Relaxed structures: MnFe3Al2

Hydrostatic pressure was applied to MnFe3Al2. The atoms and the lattice relaxed at each pressure.

MnFe3Al2 (Cmmm), spin-polarized, relaxed in PBEsol (GPAW):
{"group": "Cmmm", "cell": {"a": 4.006, "b": 11.96, "c": 2.799}, "sites": [["Al", "4i", 0, 0.3334, 0], ["Fe", "2c", 0, 0.5, 0.5], ["Fe", "4j", 0, 0.1609, 0.5], ["Mn", "2a", 0, 0, 0]]}

MnFe3Al2 (Cmmm), at 2 GPa, spin-polarized, relaxed in PBEsol (GPAW):
{"group": "Cmmm", "cell": {"a": 3.994, "b": 11.924, "c": 2.79}, "sites": [["Al", "4i", 0, 0.3333, 0], ["Fe", "2c", 0, 0.5, 0.5], ["Fe", "4j", 0, 0.1609, 0.5], ["Mn", "2a", 0, 0, 0]]}

MnFe3Al2 (Cmmm), at 4 GPa, spin-polarized, relaxed in PBEsol (GPAW):
{"group": "Cmmm", "cell": {"a": 3.982, "b": 11.889, "c": 2.781}, "sites": [["Al", "4i", 0, 0.3332, 0], ["Fe", "2c", 0, 0.5, 0.5], ["Fe", "4j", 0, 0.1609, 0.5], ["Mn", "2a", 0, 0, 0]]}

MnFe3Al2 (Cmmm), at 6 GPa, spin-polarized, relaxed in PBEsol (GPAW):
{"group": "Cmmm", "cell": {"a": 3.971, "b": 11.855, "c": 2.772}, "sites": [["Al", "4i", 0, 0.3331, 0], ["Fe", "2c", 0, 0.5, 0.5], ["Fe", "4j", 0, 0.161, 0.5], ["Mn", "2a", 0, 0, 0]]}

MnFe3Al2 (Cmmm), at 8 GPa, spin-polarized, relaxed in PBEsol (GPAW):
{"group": "Cmmm", "cell": {"a": 3.961, "b": 11.823, "c": 2.764}, "sites": [["Al", "4i", 0, 0.3331, 0], ["Fe", "2c", 0, 0.5, 0.5], ["Fe", "4j", 0, 0.161, 0.5], ["Mn", "2a", 0, 0, 0]]}
